Crystal record: MnCoB2P2 (Pm)

This crystal was built from MnIrB2P2 (Pm; itself made from RuB2 by substitution) by replacing Ir by Co.

Structure relaxed by PBEsol in a DFT program.

Computing times, on virtual CPUs of a shared Intel Xeon (Granite Rapids) server
Method | k-points | One run
PBEsol | 11×9×7 | 2.6 min on 4 CPUs
One run is the wall time to compute the 6-atom cell from scratch, at fixed geometry with those k-points, plus any analysis of its bands, orbitals and charges, which differs between methods.

An atom moved by 0.9 Å as the cell relaxed, so its bonds may not be those that it was built with. A machine-learned potential finds that this structure, once disturbed, distorts and gains at least 20 meV per atom. The density of states is a broadened average over interpolated bands, and can be 20% or more from the value at the Fermi level itself. The formation energy's elemental references include antiferromagnetic fcc Mn and orthorhombic P. Bulk MnCoB2P2 was computed with parallel spins. At its relaxed geometry under PBEsol, the lower of two antiparallel starts ends within 15 meV per magnetic atom, so the true order is left open.

Property | PBEsol
Formation energy (eV/atom) | −0.159
Spin moment per atom (μB) | 0.12
Volume per atom (Å³) | 10.18
Density of states at E_F (states/eV per atom) | 0.59

It has no band gap in PBEsol, and the states at the Fermi level are mainly Mn d and Co d. The machine-learned potential PET-OMat-S has no result, as it relaxes the crystal to another structure.

The crystal is monoclinic, Pm (No. 6), with a = 4.085 Å, b = 3.111 Å, c = 4.867 Å, β = 98.9°. Its sites are B 1b (0.668, 1/2, 0.314), 1a (0.142, 0, 0.745); P 1a (0.379, 0, 0.184), 1b (0.764, 1/2, 0.729); Mn 1a (0.860, 0, 0.051); Co 1b (0.187, 1/2, 0.477).